Relaxed structures: MoRu2

Films of MoRu2 with (0001) faces were cut to different thicknesses. Each has the bulk's composition, and bare surfaces. The in-plane lattice was held at the bulk's, and all atoms relaxed.

MoRu2 (P63/mmc), relaxed in r2SCAN (our DFT code):
{"group": "P6_3/mmc", "cell": {"a": 2.741, "c": 13.082}, "sites": [["Mo", "2c", "1/3", "2/3", 0.25], ["Ru", "4f", "1/3", "2/3", 0.5819]]}

MoRu2 (P63/mmc), relaxed in PBEsol (VASP):
{"group": "P6_3/mmc", "cell": {"a": 2.727, "c": 13.032}, "sites": [["Mo", "2c", "1/3", "2/3", 0.25], ["Ru", "4f", "1/3", "2/3", 0.5818]]}

MoRu2 (P63/mmc), relaxed in LDA (our DFT code):
{"group": "P6_3/mmc", "cell": {"a": 2.71, "c": 12.951}, "sites": [["Mo", "2c", "1/3", "2/3", 0.25], ["Ru", "4f", "1/3", "2/3", 0.5818]]}

MoRu2 (P63/mmc), relaxed in rMS-RPBEl (VASP):
{"group": "P6_3/mmc", "cell": {"a": 2.738, "c": 13.094}, "sites": [["Mo", "2c", "1/3", "2/3", 0.25], ["Ru", "4f", "1/3", "2/3", 0.5817]]}

The (0001) surface of MoRu2 (P63/mmc), 6.5 Å film, relaxed in r2SCAN (our DFT code):
3
Lattice="2.7411 0 0 -1.3706 2.3739 0 0 0 17.3887" pbc="T T F"
Ru 0 1.583 6.622
Mo 1.371 0.791 8.694
Ru 0 1.583 10.766

The (0001) surface of MoRu2 (P63/mmc), 6.5 Å film, relaxed in PBEsol (VASP):
3
Lattice="2.7266 0 0 -1.3633 2.3613 0 0 0 17.3887" pbc="T T F"
Ru 0 1.574 6.617
Mo 1.363 0.787 8.694
Ru 0 1.574 10.772

The (0001) surface of MoRu2 (P63/mmc), 6.5 Å film, relaxed in LDA (our DFT code):
3
Lattice="2.7103 0 0 -1.3552 2.3472 0 0 0 17.3887" pbc="T T F"
Ru 0 1.565 6.629
Mo 1.355 0.782 8.694
Ru 0 1.565 10.76

The (0001) surface of MoRu2 (P63/mmc), 6.5 Å film, relaxed in rMS-RPBEl (VASP):
3
Lattice="2.738 0 0 -1.369 2.3712 0 0 0 17.3887" pbc="T T F"
Ru 0 1.581 6.612
Mo 1.369 0.79 8.694
Ru 0 1.581 10.776

The (0001) surface of MoRu2 (P63/mmc), 13.0 Å film, relaxed in r2SCAN (our DFT code):
6
Lattice="2.7411 0 0 -1.3706 2.3739 0 0 0 23.9103" pbc="T T F"
Ru 0 1.583 6.582
Mo 1.371 0.791 8.635
Ru 0 1.583 10.912
Ru 1.371 0.791 12.998
Mo 0 1.583 15.275
Ru 1.371 0.791 17.328

The (0001) surface of MoRu2 (P63/mmc), 13.0 Å film, relaxed in PBEsol (VASP):
6
Lattice="2.7266 0 0 -1.3633 2.3613 0 0 0 23.9103" pbc="T T F"
Ru 0 1.574 6.597
Mo 1.363 0.787 8.648
Ru 0 1.574 10.915
Ru 1.363 0.787 12.995
Mo 0 1.574 15.262
Ru 1.363 0.787 17.313

The (0001) surface of MoRu2 (P63/mmc), 13.0 Å film, relaxed in LDA (our DFT code):
6
Lattice="2.7103 0 0 -1.3552 2.3472 0 0 0 23.9103" pbc="T T F"
Ru 0 1.565 6.634
Mo 1.355 0.782 8.671
Ru 0 1.565 10.922
Ru 1.355 0.782 12.989
Mo 0 1.565 15.24
Ru 1.355 0.782 17.277

The (0001) surface of MoRu2 (P63/mmc), 13.0 Å film, relaxed in rMS-RPBEl (VASP):
6
Lattice="2.738 0 0 -1.369 2.3712 0 0 0 23.9103" pbc="T T F"
Ru 0 1.581 6.57
Mo 1.369 0.79 8.632
Ru 0 1.581 10.912
Ru 1.369 0.79 12.999
Mo 0 1.581 15.278
Ru 1.369 0.79 17.34

The (0001) surface of MoRu2 (P63/mmc), 19.6 Å film, relaxed in r2SCAN (our DFT code):
9
Lattice="2.7411 0 0 -1.3706 2.3739 0 0 0 30.432" pbc="T T F"
Ru 0 1.583 6.577
Mo 1.371 0.791 8.63
Ru 0 1.583 10.892
Ru 1.371 0.791 13.004
Mo 0 1.583 15.216
Ru 1.371 0.791 17.428
Ru 0 1.583 19.54
Mo 1.371 0.791 21.802
Ru 0 1.583 23.855

The (0001) surface of MoRu2 (P63/mmc), 19.6 Å film, relaxed in PBEsol (VASP):
9
Lattice="2.7266 0 0 -1.3633 2.3613 0 0 0 30.432" pbc="T T F"
Ru 0 1.574 6.602
Mo 1.363 0.787 8.655
Ru 0 1.574 10.908
Ru 1.363 0.787 13.011
Mo 0 1.574 15.216
Ru 1.363 0.787 17.421
Ru 0 1.574 19.524
Mo 1.363 0.787 21.777
Ru 0 1.574 23.83

The (0001) surface of MoRu2 (P63/mmc), 19.6 Å film, relaxed in LDA (our DFT code):
9
Lattice="2.7103 0 0 -1.3552 2.3472 0 0 0 30.432" pbc="T T F"
Ru 0 1.565 6.659
Mo 1.355 0.782 8.697
Ru 0 1.565 10.935
Ru 1.355 0.782 13.026
Mo 0 1.565 15.216
Ru 1.355 0.782 17.406
Ru 0 1.565 19.497
Mo 1.355 0.782 21.735
Ru 0 1.565 23.773

The (0001) surface of MoRu2 (P63/mmc), 19.6 Å film, relaxed in rMS-RPBEl (VASP):
9
Lattice="2.738 0 0 -1.369 2.3712 0 0 0 30.432" pbc="T T F"
Ru 0 1.581 6.569
Mo 1.369 0.79 8.63
Ru 0 1.581 10.889
Ru 1.369 0.79 13.001
Mo 0 1.581 15.216
Ru 1.369 0.79 17.431
Ru 0 1.581 19.543
Mo 1.369 0.79 21.802
Ru 0 1.581 23.863
